Relaxed structures: CeS2

Films of CeS2 with (100) faces were cut to different thicknesses. Each has the bulk's composition, and bare surfaces. The in-plane lattice was held at the bulk's, and all atoms relaxed.

CeS2 (P4/nmm), relaxed in r2SCAN:
{"group": "P4/nmm", "origin": 2, "cell": {"a": 4.136, "c": 7.473}, "sites": [["Ce", "2c", 0.25, 0.25, 0.7455], ["S", "2a", 0.25, 0.75, 0], ["S", "2c", 0.25, 0.25, 0.3663]]}

The (100) surface of CeS2 (P4/nmm), 4.0 Å film, relaxed in r2SCAN:
6
Lattice="4.1359 0 0 0 7.4737 0 0 0 15.0022" pbc="T T F"
S 0 3.132 6.226
S 2.068 6.869 6.226
Ce 2.068 1.869 7.501
Ce 0 5.605 7.501
S 0 0.605 8.776
S 2.068 4.342 8.776

The (100) surface of CeS2 (P4/nmm), 4.0 Å film, relaxed in PBEsol:
6
Lattice="4.0056 0 0 0 7.5307 0 0 0 15.0022" pbc="T T F"
S 0 3.182 6.243
S 2.003 6.947 6.242
Ce 2.003 1.883 7.501
Ce 0 5.648 7.501
S 0 0.583 8.76
S 2.003 4.349 8.76

The (100) surface of CeS2 (P4/nmm), 8.0 Å film, relaxed in r2SCAN:
12
Lattice="4.1359 0 0 0 7.4737 0 0 0 19.0068" pbc="T T F"
S 2.068 5.93 5.168
Ce 0 5.271 6.58
S 0 2.579 6.714
S 0 7.396 8.277
Ce 2.068 1.874 8.443
S 2.068 4.719 8.584
S 0 2.755 10.422
Ce 0 5.6 10.563
S 2.068 0.078 10.73
S 2.068 4.895 12.293
Ce 2.068 2.203 12.427
S 0 1.544 13.839

The (100) surface of CeS2 (P4/nmm), 8.0 Å film, relaxed in PBEsol:
12
Lattice="4.0056 0 0 0 7.5307 0 0 0 19.0068" pbc="T T F"
S 2.003 5.995 5.198
Ce 0 5.311 6.642
S 0 2.625 6.759
S 0 7.46 8.285
Ce 2.003 1.889 8.465
S 2.003 4.769 8.614
S 0 2.762 10.393
Ce 0 5.642 10.542
S 2.003 0.071 10.722
S 2.003 4.906 12.248
Ce 2.003 2.22 12.365
S 0 1.536 13.809

The (100) surface of CeS2 (P4/nmm), 12.0 Å film, relaxed in r2SCAN:
18
Lattice="4.1359 0 0 0 7.4737 0 0 0 23.0114" pbc="T T F"
S 2.068 5.868 5.077
Ce 0 5.266 6.508
S 0 2.586 6.663
S 0 7.406 8.156
Ce 2.068 1.904 8.395
S 2.068 4.707 8.551
S 2.068 0.009 10.426
S 0 2.72 10.501
Ce 0 5.608 10.492
Ce 2.068 1.866 12.519
S 2.068 4.755 12.511
S 0 7.465 12.585
S 0 2.768 14.46
Ce 0 5.571 14.617
S 2.068 0.069 14.856
S 2.068 4.889 16.348
Ce 2.068 2.208 16.504
S 0 1.607 17.934

The (100) surface of CeS2 (P4/nmm), 12.0 Å film, relaxed in PBEsol:
18
Lattice="4.0056 0 0 0 7.5307 0 0 0 23.0114" pbc="T T F"
S 2.003 5.902 5.139
Ce 0 5.307 6.615
S 0 2.628 6.759
S 0 7.473 8.207
Ce 2.003 1.928 8.471
S 2.003 4.758 8.624
S 2.003 0.003 10.444
S 0 2.723 10.521
Ce 0 5.637 10.519
Ce 2.003 1.894 12.492
S 2.003 4.808 12.49
S 0 7.528 12.568
S 0 2.773 14.387
Ce 0 5.603 14.54
S 2.003 0.058 14.805
S 2.003 4.903 16.253
Ce 2.003 2.225 16.396
S 0 1.629 17.872

The (100) surface of CeS2 (P4/nmm), 16.0 Å film, relaxed in r2SCAN:
24
Lattice="4.1359 0 0 0 7.4737 0 0 0 27.016" pbc="T T F"
S 2.068 5.863 5.013
Ce 0 5.259 6.442
S 0 2.58 6.602
S 0 7.398 8.095
Ce 2.068 1.893 8.333
S 2.068 4.701 8.488
S 2.068 0.011 10.381
S 0 2.725 10.444
Ce 0 5.607 10.416
S 0 0 12.493
Ce 2.068 1.911 12.457
S 2.068 4.744 12.48
S 2.068 0.001 14.523
S 0 2.73 14.536
Ce 0 5.563 14.559
Ce 2.068 1.868 16.599
S 2.068 4.749 16.572
S 0 7.464 16.635
S 0 2.774 18.528
Ce 0 5.582 18.683
S 2.068 0.076 18.921
S 2.068 4.894 20.414
Ce 2.068 2.215 20.574
S 0 1.612 22.003

The (100) surface of CeS2 (P4/nmm), 16.0 Å film, relaxed in PBEsol:
24
Lattice="4.0056 0 0 0 7.5307 0 0 0 27.016" pbc="T T F"
S 2.003 5.894 5.134
Ce 0 5.294 6.607
S 0 2.617 6.754
S 0 7.457 8.21
Ce 2.003 1.91 8.465
S 2.003 4.745 8.617
S 2.003 0.006 10.476
S 0 2.726 10.52
Ce 0 5.628 10.498
S 0 0.001 12.536
Ce 2.003 1.962 12.482
S 2.003 4.801 12.508
S 0 2.731 14.507
Ce 0 5.57 14.534
S 2.003 7.53 14.48
Ce 2.003 1.904 16.518
S 2.003 4.805 16.496
S 0 7.526 16.54
S 0 2.786 18.399
Ce 0 5.622 18.551
S 2.003 0.074 18.806
S 2.003 4.914 20.262
Ce 2.003 2.237 20.409
S 0 1.638 21.882
